Crystal record: In3Ga2As4Bi (R3m)

This crystal was built from In3Ga2As4Sb (R3m; itself made from InAs by substitution) by replacing Sb by Bi.

Structure relaxed by r2SCAN in a DFT program. Relaxed separately: PBEsol and the machine-learned potential PET-OMAD-S.

Computing times, on virtual CPUs of a shared AMD EPYC server
Method | k-points | One run
r2SCAN | 8×8×8 | 1.7 min on 2 CPUs
PBEsol | 8×8×8 | 2.8 min on 1 CPU
HSE06 | 8×8×8 | 3 min on 16 CPUs
PET-OMAD-S | n/a | under 1 s on 1 CPU
One run is the wall time to compute the 10-atom cell from scratch, at fixed geometry with those k-points, plus any analysis of its bands, orbitals and charges, which differs between methods.

The density of states is a broadened average over interpolated bands, and can be 20% or more from the value at the Fermi level itself.

The crystal is trigonal (R3m). Its primitive cell in POSCAR format:
In3Ga2As4Bi
1.0
2.1366 3.7006 0
-2.1366 3.7006 0
0 -2.4671 17.6936
Ga As In Bi
2 4 3 1
Direct
0.8465 0.8465 0.5396
0.0531 0.0531 0.1593
0.0066 0.0066 0.0198
0.1934 0.1934 0.5802
0.8003 0.8003 0.4008
0.3998 0.3998 0.1993
0.6562 0.6562 0.9688
0.2429 0.2429 0.7286
0.4497 0.4497 0.3492
0.6015 0.6015 0.8045

At 0 K, r2SCAN finds a vibration that is very soft or unstable.

Property | r2SCAN | PBEsol | PET-OMAD-S
Formation energy (eV/atom) | −0.273 | −0.123 | −0.130
Volume per atom (Å³) | 27.98 | 27.69 | 27.66
Bulk modulus (GPa) | n/a | 53 | 50
Density of states at E_F (states/eV per atom) | 0.08 | 0.12 | n/a
Shear modulus (GPa) | n/a | 22 | 20
Debye temperature from elasticity (K) | n/a | 210 | 204
Highest phonon at Γ (cm⁻¹) | 242 | 239 | 248

It has no band gap in r2SCAN.